Relaxed structures: Pd2CuSn

In Pd2CuSn, every Cu atom was replaced by Ni, Ag or Au. Each began in the structure of Pd2CuSn, and the atoms and the lattice relaxed within its symmetry.

Pd2CuSn (P4/mmm), relaxed in optB88-vdW (VASP):
{"group": "P4/mmm", "cell": {"a": 4.048, "c": 3.859}, "sites": [["Cu", "1c", 0.5, 0.5, 0], ["Pd", "2e", 0, 0.5, 0.5], ["Sn", "1a", 0, 0, 0]]}

Pd2CuSn (P4/mmm), relaxed in HSEsol (our DFT code):
{"group": "P4/mmm", "cell": {"a": 3.97, "c": 3.79}, "sites": [["Cu", "1c", 0.5, 0.5, 0], ["Pd", "2e", 0, 0.5, 0.5], ["Sn", "1a", 0, 0, 0]]}

Pd2NiSn (P4/mmm), relaxed in TM (VASP):
{"group": "P4/mmm", "cell": {"a": 3.897, "c": 3.89}, "sites": [["Ni", "1c", 0.5, 0.5, 0], ["Pd", "2e", 0, 0.5, 0.5], ["Sn", "1a", 0, 0, 0]]}

Pd2NiSn (P4/mmm), relaxed in HSEsol (our DFT code):
{"group": "P4/mmm", "cell": {"a": 3.871, "c": 3.854}, "sites": [["Ni", "1c", 0.5, 0.5, 0], ["Pd", "2e", 0, 0.5, 0.5], ["Sn", "1a", 0, 0, 0]]}

Pd2NiSn (P4/mmm), relaxed in HSE06 (our DFT code):
{"group": "P4/mmm", "cell": {"a": 3.913, "c": 3.892}, "sites": [["Ni", "1c", 0.5, 0.5, 0], ["Pd", "2e", 0, 0.5, 0.5], ["Sn", "1a", 0, 0, 0]]}

Pd2AgSn (P4/mmm), relaxed in TM (VASP):
{"group": "P4/mmm", "cell": {"a": 4.179, "c": 3.768}, "sites": [["Ag", "1c", 0.5, 0.5, 0], ["Pd", "2e", 0, 0.5, 0.5], ["Sn", "1a", 0, 0, 0]]}

Pd2AgSn (P4/mmm), relaxed in r2SCAN (VASP) (doubtful: it relaxed to a cell whose proportions differ from the given one's by over 8%):
{"group": "P4/mmm", "cell": {"a": 4.343, "c": 3.579}, "sites": [["Ag", "1c", 0.5, 0.5, 0], ["Pd", "2e", 0, 0.5, 0.5], ["Sn", "1a", 0, 0, 0]]}

Pd2AuSn (P4/mmm), relaxed in PBEsol (our DFT code):
{"group": "P4/mmm", "cell": {"a": 4.125, "c": 3.867}, "sites": [["Au", "1c", 0.5, 0.5, 0], ["Pd", "2e", 0, 0.5, 0.5], ["Sn", "1a", 0, 0, 0]]}

Pd2AuSn (P4/mmm), relaxed in optB88-vdW (VASP):
{"group": "P4/mmm", "cell": {"a": 4.287, "c": 3.767}, "sites": [["Au", "1c", 0.5, 0.5, 0], ["Pd", "2e", 0, 0.5, 0.5], ["Sn", "1a", 0, 0, 0]]}

Pd2AuSn (P4/mmm), relaxed in TM (VASP):
{"group": "P4/mmm", "cell": {"a": 4.129, "c": 3.88}, "sites": [["Au", "1c", 0.5, 0.5, 0], ["Pd", "2e", 0, 0.5, 0.5], ["Sn", "1a", 0, 0, 0]]}

Pd2AuSn (P4/mmm), relaxed in r2SCAN (VASP):
{"group": "P4/mmm", "cell": {"a": 4.149, "c": 3.923}, "sites": [["Au", "1c", 0.5, 0.5, 0], ["Pd", "2e", 0, 0.5, 0.5], ["Sn", "1a", 0, 0, 0]]}

Pd2AuSn (P4/mmm), relaxed in HSEsol (our DFT code) (doubtful: it relaxed to a cell whose proportions differ from the given one's by over 8%):
{"group": "P4/mmm", "cell": {"a": 4.286, "c": 3.546}, "sites": [["Au", "1c", 0.5, 0.5, 0], ["Pd", "2e", 0, 0.5, 0.5], ["Sn", "1a", 0, 0, 0]]}

Pd2AuSn (P4/mmm), relaxed in HSE06 (our DFT code) (doubtful: it relaxed to a cell whose proportions differ from the given one's by over 8%):
{"group": "P4/mmm", "cell": {"a": 4.334, "c": 3.578}, "sites": [["Au", "1c", 0.5, 0.5, 0], ["Pd", "2e", 0, 0.5, 0.5], ["Sn", "1a", 0, 0, 0]]}

Pd2AgSn (P4/mmm), held on the lattice of Pd2CuSn, relaxed in PBEsol (our DFT code):
{"group": "P4/mmm", "cell": {"a": 3.978, "c": 3.809}, "sites": [["Ag", "1c", 0.5, 0.5, 0], ["Pd", "2e", 0, 0.5, 0.5], ["Sn", "1a", 0, 0, 0]]}

Pd2AgSn (P4/mmm), held on the lattice of Pd2CuSn, relaxed in TM (VASP):
{"group": "P4/mmm", "cell": {"a": 3.979, "c": 3.818}, "sites": [["Ag", "1c", 0.5, 0.5, 0], ["Pd", "2e", 0, 0.5, 0.5], ["Sn", "1a", 0, 0, 0]]}

Pd2AgSn (P4/mmm), held on the lattice of Pd2CuSn, relaxed in r2SCAN (VASP):
{"group": "P4/mmm", "cell": {"a": 4.014, "c": 3.826}, "sites": [["Ag", "1c", 0.5, 0.5, 0], ["Pd", "2e", 0, 0.5, 0.5], ["Sn", "1a", 0, 0, 0]]}

Pd2AgSn (P4/mmm), held on the lattice of Pd2CuSn, relaxed in HSEsol (our DFT code):
{"group": "P4/mmm", "cell": {"a": 3.97, "c": 3.79}, "sites": [["Ag", "1c", 0.5, 0.5, 0], ["Pd", "2e", 0, 0.5, 0.5], ["Sn", "1a", 0, 0, 0]]}

Pd2AgSn (P4/mmm), held on the lattice of Pd2CuSn, relaxed in HSE06 (our DFT code):
{"group": "P4/mmm", "cell": {"a": 4.021, "c": 3.818}, "sites": [["Ag", "1c", 0.5, 0.5, 0], ["Pd", "2e", 0, 0.5, 0.5], ["Sn", "1a", 0, 0, 0]]}
